Relaxed structures: TaMoN

The amount of Se in TaMoN was varied, by putting it in place of one N atom in cells of 48, 24 and 12 atoms. In each cell the atoms and the lattice relaxed.

TaMoN (P4/nmm), relaxed in LDA (GPAW):
{"group": "P4/nmm", "origin": 2, "cell": {"a": 3.045, "c": 7.686}, "sites": [["Mo", "2c", 0.25, 0.25, 0.4031], ["N", "2c", 0.25, 0.25, 0.1254], ["Ta", "2c", 0.25, 0.25, 0.8369]]}

Se substituting for N in TaMoN (P4/nmm), 6.25% Se, relaxed in r2SCAN (our DFT code):
{"group": "I4mm", "cell": {"a": 8.786, "c": 15.754}, "sites": [["Mo", "2a", 0, 0, 0.1645], ["Mo", "2a", 0, 0, 0.6756], ["Mo", "4b", 0, 0.5, 0.1722], ["Mo", "8c", 0.2499, 0.2499, 0.1729], ["Mo", "8d", 0, 0.25, 0.0746], ["Mo", "8d", 0, 0.2519, 0.5782], ["N", "2a", 0, 0, 0.8141], ["N", "4b", 0, 0.5, 0.3149], ["N", "8c", 0.25, 0.25, 0.3119], ["N", "8d", 0, 0.2507, 0.936], ["N", "8d", 0, 0.2511, 0.4392], ["Se", "2a", 0, 0, 0.319], ["Ta", "2a", 0, 0, 0.4747], ["Ta", "2a", 0, 0, 0.9576], ["Ta", "4b", 0, 0.5, 0.461], ["Ta", "8c", 0.2488, 0.2488, 0.4571], ["Ta", "8d", 0, 0.2481, 0.7923], ["Ta", "8d", 0, 0.273, 0.2874]]}

Se substituting for N in TaMoN (P4/nmm), 6.25% Se, relaxed in PBEsol (our DFT code):
{"group": "I4mm", "cell": {"a": 8.759, "c": 15.587}, "sites": [["Mo", "2a", 0, 0, 0.1642], ["Mo", "2a", 0, 0, 0.6755], ["Mo", "4b", 0, 0.5, 0.1723], ["Mo", "8c", 0.25, 0.25, 0.1728], ["Mo", "8d", 0, 0.2502, 0.0748], ["Mo", "8d", 0, 0.2521, 0.5781], ["N", "2a", 0, 0, 0.8133], ["N", "4b", 0, 0.5, 0.3142], ["N", "8c", 0.2495, 0.2495, 0.3112], ["N", "8d", 0, 0.2504, 0.4394], ["N", "8d", 0, 0.251, 0.9369], ["Se", "2a", 0, 0, 0.3185], ["Ta", "2a", 0, 0, 0.4744], ["Ta", "2a", 0, 0, 0.9561], ["Ta", "4b", 0, 0.5, 0.4596], ["Ta", "8c", 0.249, 0.249, 0.4557], ["Ta", "8d", 0, 0.2477, 0.7936], ["Ta", "8d", 0, 0.2727, 0.2889]]}

Se substituting for N in TaMoN (P4/nmm), 6.25% Se, relaxed in r2SCAN+SOC (our DFT code):
{"group": "I4mm", "cell": {"a": 8.783, "c": 15.761}, "sites": [["Mo", "2a", 0, 0, 0.1646], ["Mo", "2a", 0, 0, 0.6757], ["Mo", "4b", 0, 0.5, 0.1723], ["Mo", "8c", 0.2499, 0.2499, 0.173], ["Mo", "8d", 0, 0.25, 0.0745], ["Mo", "8d", 0, 0.252, 0.5781], ["N", "2a", 0, 0, 0.8142], ["N", "4b", 0, 0.5, 0.315], ["N", "8c", 0.25, 0.25, 0.8121], ["N", "8d", 0, 0.2507, 0.9359], ["N", "8d", 0, 0.2511, 0.439], ["Se", "2a", 0, 0, 0.3192], ["Ta", "2a", 0, 0, 0.4748], ["Ta", "2a", 0, 0, 0.9576], ["Ta", "4b", 0, 0.5, 0.461], ["Ta", "8c", 0.2488, 0.2488, 0.4571], ["Ta", "8d", 0, 0.2482, 0.7922], ["Ta", "8d", 0, 0.273, 0.2874]]}

Se substituting for N in TaMoN (P4/nmm), 6.25% Se, relaxed in HSE06 (our DFT code):
{"group": "I4mm", "cell": {"a": 8.755, "c": 15.667}, "sites": [["Mo", "2a", 0, 0, 0.1648], ["Mo", "2a", 0, 0, 0.6754], ["Mo", "4b", 0, 0.5, 0.1721], ["Mo", "8c", 0.2498, 0.2498, 0.1726], ["Mo", "8d", 0, 0.2498, 0.0749], ["Mo", "8d", 0, 0.252, 0.5784], ["N", "2a", 0, 0, 0.8138], ["N", "4b", 0, 0.5, 0.3144], ["N", "8c", 0.2497, 0.2497, 0.3115], ["N", "8d", 0, 0.2506, 0.4394], ["N", "8d", 0, 0.2508, 0.9363], ["Se", "2a", 0, 0, 0.319], ["Ta", "2a", 0, 0, 0.4747], ["Ta", "2a", 0, 0, 0.9575], ["Ta", "4b", 0, 0.5, 0.4609], ["Ta", "8c", 0.2488, 0.2488, 0.4569], ["Ta", "8d", 0, 0.248, 0.7924], ["Ta", "8d", 0, 0.273, 0.2876]]}

Se substituting for N in TaMoN (P4/nmm), 12.5% Se, relaxed in r2SCAN (our DFT code):
{"group": "I4mm", "cell": {"a": 6.263, "c": 15.91}, "sites": [["Mo", "2a", 0, 0, 0.2911], ["Mo", "2a", 0, 0, 0.7975], ["Mo", "4b", 0, 0.5, 0.2971], ["Mo", "8c", 0.2482, 0.2482, 0.2015], ["N", "2a", 0, 0, 0.9408], ["N", "4b", 0, 0.5, 0.4352], ["N", "8c", 0.2479, 0.2479, 0.0639], ["Se", "2a", 0, 0, 0.4461], ["Ta", "2a", 0, 0, 0.0874], ["Ta", "2a", 0, 0, 0.6003], ["Ta", "4b", 0, 0.5, 0.0818], ["Ta", "8c", 0.2304, 0.2304, 0.9118]]}

Se substituting for N in TaMoN (P4/nmm), 12.5% Se, relaxed in PBEsol (our DFT code):
{"group": "I4mm", "cell": {"a": 6.242, "c": 15.735}, "sites": [["Mo", "2a", 0, 0, 0.291], ["Mo", "2a", 0, 0, 0.7975], ["Mo", "4b", 0, 0.5, 0.2972], ["Mo", "8c", 0.2479, 0.2479, 0.2015], ["N", "2a", 0, 0, 0.9405], ["N", "4b", 0, 0.5, 0.4348], ["N", "8c", 0.2487, 0.2487, 0.0639], ["Se", "2a", 0, 0, 0.4459], ["Ta", "2a", 0, 0, 0.0859], ["Ta", "2a", 0, 0, 0.6004], ["Ta", "4b", 0, 0.5, 0.0803], ["Ta", "8c", 0.2306, 0.2306, 0.9132]]}

Se substituting for N in TaMoN (P4/nmm), 12.5% Se, relaxed in r2SCAN+SOC (our DFT code):
{"group": "I4mm", "cell": {"a": 6.261, "c": 15.916}, "sites": [["Mo", "2a", 0, 0, 0.2912], ["Mo", "2a", 0, 0, 0.7974], ["Mo", "4b", 0, 0.5, 0.2972], ["Mo", "8c", 0.2482, 0.2482, 0.2014], ["N", "2a", 0, 0, 0.9409], ["N", "4b", 0, 0.5, 0.4353], ["N", "8c", 0.2478, 0.2478, 0.0638], ["Se", "2a", 0, 0, 0.4462], ["Ta", "2a", 0, 0, 0.0874], ["Ta", "2a", 0, 0, 0.6004], ["Ta", "4b", 0, 0.5, 0.0818], ["Ta", "8c", 0.2303, 0.2303, 0.9118]]}

Se substituting for N in TaMoN (P4/nmm), 12.5% Se, relaxed in HSE06 (our DFT code):
{"group": "I4mm", "cell": {"a": 6.239, "c": 15.831}, "sites": [["Mo", "2a", 0, 0, 0.2913], ["Mo", "2a", 0, 0, 0.7976], ["Mo", "4b", 0, 0.5, 0.2969], ["Mo", "8c", 0.2481, 0.2481, 0.2017], ["N", "2a", 0, 0, 0.9402], ["N", "4b", 0, 0.5, 0.4349], ["N", "8c", 0.2485, 0.2485, 0.064], ["Se", "2a", 0, 0, 0.4461], ["Ta", "2a", 0, 0, 0.0873], ["Ta", "2a", 0, 0, 0.6003], ["Ta", "4b", 0, 0.5, 0.0815], ["Ta", "8c", 0.2304, 0.2304, 0.912]]}

Se substituting for N in TaMoN (P4/nmm), 25% Se, relaxed in r2SCAN (our DFT code):
12
Lattice="-3.046 3.046 0 -3.046 -3.046 0 3.046 0 9.8781" pbc="T T T"
N -3.046 -1.523 1.924
N -3.046 1.523 1.924
Ta -1.523 0 2.093
Ta -4.569 0 2.27
Mo -3.046 -1.523 4.097
Mo -3.046 1.523 4.097
Mo -1.523 0 5.527
Mo 1.523 0 5.6
Ta 0 -1.523 7.412
Ta 0 1.523 7.412
N -1.523 0 7.682
Se 1.523 0 9.231

Se substituting for N in TaMoN (P4/nmm), 25% Se, relaxed in PBEsol (our DFT code):
12
Lattice="-3.0314 3.0314 0 -3.0314 -3.0314 0 3.0314 0 9.7848" pbc="T T T"
N -3.031 -1.516 1.9
N -3.031 1.516 1.9
Ta -1.516 0 2.066
Ta -4.547 0 2.222
Mo -3.031 -1.516 4.054
Mo -3.031 1.516 4.054
Mo -1.516 0 5.482
Mo 1.516 0 5.546
Ta 0 -1.516 7.36
Ta 0 1.516 7.36
N -1.516 0 7.618
Se 1.516 0 9.147

Se substituting for N in TaMoN (P4/nmm), 25% Se, relaxed in LDA (GPAW):
12
Lattice="-3.0082 3.0082 0 -3.0082 -3.0082 0 3.0082 0 9.7064" pbc="T T T"
N -3.008 -1.504 1.888
N -3.008 1.504 1.888
Ta -1.504 0 2.044
Ta -4.512 0 2.19
Mo -3.008 -1.504 4.019
Mo -3.008 1.504 4.019
Mo -1.504 0 5.441
Mo 1.504 0 5.5
Ta 0 -1.504 7.311
Ta 0 1.504 7.311
N -1.504 0 7.551
Se 1.504 0 9.078

Se substituting for N in TaMoN (P4/nmm), 25% Se, relaxed in r2SCAN+SOC (our DFT code):
12
Lattice="-3.0452 3.0452 0 -3.0452 -3.0452 0 3.0452 0 9.8793" pbc="T T T"
N -3.045 -1.523 1.922
N -3.045 1.523 1.922
Ta -1.523 0 2.092
Ta -4.568 0 2.27
Mo -3.045 -1.523 4.097
Mo -3.045 1.523 4.097
Mo -1.523 0 5.528
Mo 1.523 0 5.601
Ta 0 -1.523 7.414
Ta 0 1.523 7.414
N -1.523 0 7.685
Se 1.523 0 9.233

Se substituting for N in TaMoN (P4/nmm), 25% Se, relaxed in HSE06 (our DFT code):
12
Lattice="-3.0377 3.0377 0 -3.0377 -3.0377 0 3.0377 0 9.8472" pbc="T T T"
N -3.038 -1.519 1.928
N -3.038 1.519 1.928
Ta -1.519 0 2.095
Ta -4.557 0 2.271
Mo -3.038 -1.519 4.089
Mo -3.038 1.519 4.089
Mo -1.519 0 5.502
Mo 1.519 0 5.577
Ta 0 -1.519 7.381
Ta 0 1.519 7.381
N -1.519 0 7.647
Se 1.519 0 9.197
